Ga4Cd (C2/m)

Ga4Cd was derived from Ga4Sn (C2/m) by replacing Sn by Cd.

The geometry is from PBEsol (our DFT code, 420 eV cutoff) under symmetry constraints. Values from the machine-learned potential PET-OMat-S follow a separate relaxation.

Computing times, on virtual CPUs of a shared AMD EPYC server
Method | k-points | One run
PBEsol (our DFT code) | 10×10×7 | 59 s on 1 CPU
r2SCAN (our DFT code) | 10×10×7 | 49 s on 1 CPU
OFR2 (VASP) | 10×10×7 | not given
HSE06 (our DFT code) | 8×8×6 | 60 s on 4 CPUs
PET-OMat-S | n/a | under 1 s on 1 CPU
One run is the wall time to compute the 5-atom cell from scratch, at fixed geometry with those k-points, plus any analysis of its bands, orbitals and charges, which differs between methods.

PBEsol: This metal's shear constants change too much with the k-mesh or smearing to give. The plasma energy is the unscreened one, from the bands' slopes on the Fermi surface, which was sampled on a fine grid of its own, and not on the k-mesh. It is not the plasmon's energy, which is shifted by transitions between bands. Among metals that have been measured, Drude fits to optical data mostly come within 10% of such values for simple and noble metals. They are up to about 40% lower for transition metals and their compounds, and lower still for strongly correlated ones. The mean over directions is a root mean square. The product ρλ of resistivity and mean free path follows from the Fermi surface alone, which was sampled on a fine grid of its own, and not on the k-mesh. It assumes one mean free path λ for all electrons, and gives neither ρ nor λ by itself. The smaller it is, the less resistivity a thin film's or wire's surfaces add. As a guide to real films it is rough: among metals that have been measured, fits to resistivity against thickness match it for some, and are larger for most, at times tenfold. The mean over directions is a harmonic one.

The crystal is monoclinic, C2/m (No. 12), with a = 8.124 Å, b = 4.162 Å, c = 6.008 Å, β = 104.8°. Its sites are Ga 4i (0.299, 0, 0.693), 4i (0.379, 0, 0.276); Cd 2a (0, 0, 0).

Method | Formation energy (eV/atom) | Volume per atom (Å³) | Drude plasma energy (mean over directions), in eV | Resistivity times mean free path, ρλ (mean over directions), in 10⁻¹⁶ Ω m²
PBEsol | 0.055 | 19.64 | 7.54 | 10.4
PET-OMat-S | 0.041 | 20.97 | n/a | n/a

It has no band gap in PBEsol, and the states at the Fermi level are mainly Ga p and Ga s. It has none in HSE06 either. BLYP in the program VASP disagrees on the volume per atom, giving 24.32 Å³. r2SCAN in our DFT code disagrees on the resistivity times mean free path, ρλ (mean over directions), giving 13.5 × 10⁻¹⁶ Ω m².

At 0 K, PBEsol finds an imaginary vibration in a supercell of 160 atoms, which may only come from too few k-points. In PBEsol it is unstable against its elements.